Relaxed structures: HfZr3

One point defect at a time was put into HfZr3: Zr vacancy (next to 12 Zr); Hf vacancy; Zr-on-Hf antisite. The perfect cell has 36 atoms. Its lattice was held, and the atoms relaxed.

A neutral Zr vacancy (next to 12 Zr) in HfZr3 (P-6m2), 36-atom cell, relaxed in PBEsol (VASP):
{"group": "P-6m2", "cell": {"a": 9.539, "c": 10.17}, "sites": [["Hf", "1a", 0, 0, 0], ["Hf", "1c", "1/3", "2/3", 0], ["Hf", "1e", "2/3", "1/3", 0], ["Hf", "6l", 0.3328, 0.0018, 0], ["Zr", "1d", "1/3", "2/3", 0.5], ["Zr", "1f", "2/3", "1/3", 0.5], ["Zr", "6m", 0.0039, 0.3332, 0.5], ["Zr", "6n", 0.2209, 0.1104, 0.2493], ["Zr", "6n", 0.2213, 0.4426, 0.2462], ["Zr", "6n", 0.5551, 0.1101, 0.2491]]}

A neutral Hf vacancy in HfZr3 (P-6m2), 36-atom cell, relaxed in PBEsol (VASP):
{"group": "P-6m2", "cell": {"a": 9.539, "c": 10.17}, "sites": [["Hf", "1c", "1/3", "2/3", 0], ["Hf", "1e", "2/3", "1/3", 0], ["Hf", "6l", 0.0041, 0.3355, 0], ["Zr", "1b", 0, 0, 0.5], ["Zr", "1d", "1/3", "2/3", 0.5], ["Zr", "1f", "2/3", "1/3", 0.5], ["Zr", "6m", 0.3325, 0.0024, 0.5], ["Zr", "6n", 0.2205, 0.1102, 0.2445], ["Zr", "6n", 0.2213, 0.4426, 0.249], ["Zr", "6n", 0.5552, 0.1104, 0.2461]]}

A neutral Zr-on-Hf antisite in HfZr3 (P-6m2), 36-atom cell, relaxed in PBEsol (VASP):
{"group": "P-6m2", "cell": {"a": 9.539, "c": 10.17}, "sites": [["Hf", "1c", "1/3", "2/3", 0], ["Hf", "1e", "2/3", "1/3", 0], ["Hf", "6l", 0.3344, 0.0002, 0], ["Zr", "1a", 0, 0, 0], ["Zr", "1b", 0, 0, 0.5], ["Zr", "1d", "1/3", "2/3", 0.5], ["Zr", "1f", "2/3", "1/3", 0.5], ["Zr", "6m", 0.0002, 0.3335, 0.5], ["Zr", "6n", 0.222, 0.4441, 0.2473], ["Zr", "6n", 0.223, 0.1115, 0.2483], ["Zr", "6n", 0.5556, 0.1112, 0.2476]]}
